FeCo2Ir2ZnGa2 (P4mm)

This crystal was modelled from FeIr4ZnGa2 (P4/mmm) by making a 1 + 1 superlattice of Ir and Co (001) planes.

Method
VASP relaxed the cell in PBEsol, with PBE PAW potentials (Fe, Co, Zn, Ga_d, Ir), a 450 eV cutoff, Gaussian smearing of 0.1 eV. That geometry also served for the hybrid HSE06 (our DFT code).

Computing times, on virtual CPUs of a shared AMD EPYC server
Method | k-points | One run
PBEsol (VASP) | 8×8×6 | not given
r2SCAN (our DFT code) | 8×8×6 | 2.1 min on 1 CPU
HSE06 (our DFT code) | 8×8×6 | 1.7 min on 12 CPUs
HISS (our DFT code) | 8×8×6 | 1.7 min on 12 CPUs
PBEsol+DMFT (w2dynamics) | 8×8×6 | not given
One run is the wall time to compute the 8-atom cell from scratch, at fixed geometry with those k-points, plus any analysis of its bands, orbitals and charges, which differs between methods. DMFT's k-points and times are for primitive cells, which can have fewer atoms, and one run covers its bands and all the iterations of its loop.

The anisotropy is the energy with the spins across an axis, as a mean over such directions, less that with them along it. Here that axis is the crystal's main axis of symmetry. It is the spin-orbit part alone, with no dipolar or shape energy, for a perfectly ordered crystal at 0 K, from the magnetic force theorem on a finer k-mesh than the one listed (in the first method, 16×16×11). In tests on 17 metals, PBEsol gave the measured sign for 16, but came within a factor of two for only 10. HSE06 tends to make a metal's bands too wide and its moments too large, so a GGA is often nearer to measurement. Bulk FeCo2Ir2ZnGa2 (1 + 1 superlattice) was computed with parallel spins. At its relaxed geometry under PBEsol, one antiparallel start ends about 20 meV per magnetic atom higher, and no other order was tried.

Properties
Method | Formation energy (eV/atom) | Spin moment per atom (μB) | Volume per atom (Å³) | Magnetocrystalline anisotropy (positive for an easy axis), in meV/atom
PBEsol | −0.263 | 0.59 | 12.40 | −0.211
HSE06 | n/a | 0.73 | n/a | n/a

It has no band gap in PBEsol, and the states at the Fermi level are mainly Co d and Ir d. It has none in HSE06 or HISS either. r2SCAN in our DFT code disagrees on the magnetocrystalline anisotropy (positive for an easy axis), giving −0.402 meV/atom. LDA in the program GPAW has no result, as it didn't converge within the allowed steps. Dynamical mean-field theory (PBEsol+DMFT in w2dynamics; U = 7.3 eV and J = 0.88 eV on Co d; U = 6.6 eV and J = 0.82 eV on Fe d) describes the paramagnet at 600 K. Such results depend on U and J. The paramagnet is a bad metal, in which d electrons of Fe scatter too strongly to form quasiparticles, so it has no mass enhancement. It has unscreened d moments of up to 2.7 μB.

Stability
At 0 K, PBEsol in our DFT code finds no imaginary vibration at the zone centre, though the machine-learned potential SevenNet-l3i5 finds almost no stiffness against one strain.

Structure
data_FeCo2Ir2ZnGa2
_symmetry_space_group_name_H-M 'P4mm'
_symmetry_Int_Tables_number 99
_cell_length_a 4.138
_cell_length_b 4.138
_cell_length_c 5.79
_cell_angle_alpha 90
_cell_angle_beta 90
_cell_angle_gamma 90
loop_
_atom_site_label
_atom_site_fract_x
_atom_site_fract_y
_atom_site_fract_z
Fe1 0 0 0.0244
Zn1 0.5 0.5 0.4821
Ga1 0 0 0.4836
Ga2 0.5 0.5 0.0146
Co1 0 0.5 0.2448
Ir1 0 0.5 0.7528